Trigonal TaMoN from first principles

TaMoN was derived from HfMoN (P3m1; itself made from Ta2N by substitution) by replacing Hf by Ta.

The geometry is from PBEsol (VASP, 520 eV cutoff) under symmetry constraints. Values from the machine-learned potential SevenNet-l3i5 follow a separate relaxation.

Computing times, on virtual CPUs of a shared server
Method | k-points | One run
PBEsol (VASP) | 13×13×7 | 48 s on 1 CPU
TPSS (VASP) | 13×13×7 | 3 min on 1 CPU
SevenNet-l3i5 | n/a | under 1 s on 1 CPU
One run is the wall time to compute the 3-atom cell from scratch, at fixed geometry with those k-points, plus any analysis of its bands, orbitals and charges, which differs between methods.

PBEsol: This metal's shear constants change too much with the k-mesh or smearing to give. The plasma energy is the unscreened one, from the bands' slopes on the Fermi surface, which was sampled on a fine grid of its own, and not on the k-mesh. It is not the plasmon's energy, which is shifted by transitions between bands. Among metals that have been measured, Drude fits to optical data mostly come within 10% of such values for simple and noble metals. They are up to about 40% lower for transition metals and their compounds, and lower still for strongly correlated ones. The mean over directions is a root mean square. Spin-orbit coupling can matter with Ta: in tests on metals with 5d elements, it lowered the plasma energy by 5% typically and 17% at most. The product ρλ of resistivity and mean free path follows from the Fermi surface alone, which was sampled on a fine grid of its own, and not on the k-mesh. It assumes one mean free path λ for all electrons, and gives neither ρ nor λ by itself. The smaller it is, the less resistivity a thin film's or wire's surfaces add. As a guide to real films it is rough: among metals that have been measured, fits to resistivity against thickness match it for some, and are larger for most, at times tenfold. The mean over directions is a harmonic one. Spin-orbit coupling can matter with Ta: in tests on W and Pt, it raised ρλ by 10 to 25%.

Property | PBEsol | SevenNet-l3i5
Formation energy (eV/atom) | −0.593 | −0.510
Volume per atom (Å³) | 12.67 | 12.77
Drude plasma energy (mean over directions), in eV | 6.68 | n/a
Resistivity times mean free path, ρλ (mean over directions), in 10⁻¹⁶ Ω m² | 6.77 | n/a

It has no band gap in PBEsol, and the states at the Fermi level are mainly Mo d and Ta d. Local-orbital LDA in the program SIESTA disagrees on the formation energy, giving −0.871 eV/atom.

At 0 K, PBEsol finds no imaginary vibration at the zone centre.

The crystal is trigonal (P3m1). Its primitive cell in extended XYZ format, in Å:
3
Lattice="3.0679 0 0 -1.5339 2.6569 0 0 0 4.664" pbc="T T T"
N 0 0 4.648
Mo 1.534 0.886 3.495
Ta 0 1.771 1.185